Computed properties of TiTaCo2Al8 (Imm2)

The starting structure is that of TiAl2 (Cmmm), with 1/2 of the Ti replaced by Co and 1/4 of the Ti replaced by Ta in one ordered arrangement.

The geometry is from PBEsol (VASP, 450 eV cutoff) under symmetry constraints. Values from the machine-learned potential PET-OMat-S follow a separate relaxation.

Computing times, on virtual CPUs of a shared Intel Xeon server
Method | k-points | One run
PBEsol (VASP) | 9×9×9 | 3.4 min on 12 CPUs
PET-OMat-S | n/a | under 1 s on 1 CPU
One run is the wall time to compute the 12-atom cell from scratch, at fixed geometry with those k-points, plus any analysis of its bands, orbitals and charges, which differs between methods.

The density of states is a broadened average over interpolated bands, and can be 20% or more from the value at the Fermi level itself. The spins were started parallel, and another order may lie lower.

The crystal is orthorhombic, Imm2 (No. 44), with a = 4.050 Å, b = 6.836 Å, c = 12.366 Å. Its sites are Al 2b (0, 1/2, 0.4998), 4d (0, 0.216, 0.0012), 4d (0, 0.269, 0.6744), 4d (0, 0.274, 0.3237), 2a (0, 0, 0.5010); Ti 2b (0, 1/2, 0.1455); Co 2a (0, 0, 0.8324), 2a (0, 0, 0.1697); Ta 2b (1/2, 0, 0.3531).

At 0 K, PET-OMat-S finds a vibration that is very soft or unstable.

Property | Method and value
Formation energy (eV/atom) | PBEsol gives −0.228, PET-OMat-S gives −0.234
Spin moment per atom (μB) | PBEsol gives 0.06
Volume per atom (Å³) | PBEsol gives 14.27, PET-OMat-S gives 14.60
Bulk modulus (GPa) | PET-OMat-S gives 124
Density of states within 0.4 eV of E_F (states/eV per atom) | PBEsol gives 0.66

It has no band gap in PBEsol, and the states at the Fermi level are mainly Co d and Ti d. The force field EAM has no result, as it relaxes the parent to another structure.